NaInAs2O7 (C2)

NaInAs2O7 was modelled from NaScAs2O7 (C2) by replacing Sc by In.

We optimised the atoms and lattice with plane-wave r2SCAN in our DFT code, keeping the symmetry. We then ran the hybrid HSE06 (our DFT code) on the result. For comparison we relaxed it with PBEsol (our DFT code) and the machine-learned potential SevenNet-l3i5.

Computing times, on virtual CPUs of a shared AMD EPYC server
Method | k-points | One run
r2SCAN (our DFT code) | 5×5×6 | 89 s on 1 CPU
PBEsol (our DFT code) | 5×5×6 | 56 s on 1 CPU
mBEEF (VASP) | 5×5×6 | not given
r2SCAN+D3(BJ) (our DFT code) | 5×5×6 | 57 s on 1 CPU
HSE06 (our DFT code) | 3×3×3 | 58 s on 1 CPU
DD-RSH-CAM (our DFT code) | 3×3×3 | 1.7 min on 1 CPU
HSE06+BSE (VASP) | 5×5×5 | not given
SevenNet-l3i5 | n/a | under 1 s on 1 CPU
One run is the wall time to compute the 11-atom cell from scratch, at fixed geometry with those k-points, plus any analysis of its bands, orbitals and charges, which differs between methods. One run of DD-RSH-CAM (our DFT code) leaves out the run for its permittivity. The time of a method with +BSE in its name includes its semilocal bands and screening, but not the run whose gap it borrows.

The crystal is monoclinic (C2). Its primitive cell in extended XYZ format, in Å:
11
Lattice="3.4929 -4.4213 0.0122 3.4929 4.4213 0.0122 -0.9896 0 4.7266" pbc="T T T"
O 2.998 2.512 2.375
O 4.08 -2.624 1.341
O 1.917 -2.624 3.409
O 4.546 0.442 1.184
O 1.451 0.442 3.567
O 4.396 -1.25 3.775
O 1.6 -1.25 0.976
Na 3.493 -4.401 0.012
In 3.493 -1.001 0.012
As 4.596 1.909 1.97
As 1.401 1.909 2.781

Na has 4 O at 2.26 to 2.30 Å; In has 6 O at 2.14 to 2.18 Å; As has 4 O at 1.66 to 1.76 Å.

At 0 K, r2SCAN finds no imaginary vibration at the zone centre.

Property | r2SCAN | HSE06 | PBEsol | SevenNet-l3i5
Band gap (eV) | 3.36 | 4.57 | 2.54 | n/a
Formation energy (eV/atom) | −1.641 | n/a | −1.504 | −1.446
Volume per atom (Å³) | 13.28 | n/a | 13.35 | 13.94
Mean static permittivity | 10.2 | n/a | 10.8 | n/a
Bulk modulus (GPa) | n/a | n/a | 90 | 85
Harmonic-mean electron mass (m_e) | 0.357 | n/a | 0.342 | n/a
Long-wavelength refractive index | 1.76 | n/a | 1.85 | n/a
Shear modulus (GPa) | n/a | n/a | 37 | 34

In r2SCAN the gap is indirect; the valence edge is mainly O p. The hybrid DD-RSH-CAM in our DFT code disagrees on the band gap, giving 6.90 eV. Excitons were added by the Bethe-Salpeter equation (HSE06+BSE, in VASP), on PBEsol bands moved rigidly to the gap of HSE06. The equation's k-mesh and limited bands can put its refractive index 5% off, or 10% near the absorption edge. HSE06's gap is often 1 to 3 eV too narrow in a wide-gap crystal, and about 1 eV in a thin film, which puts the excitons too low by as much, and an index up to 15% too high. In HSE06+BSE, the mean refractive index at 589 nm is 1.87.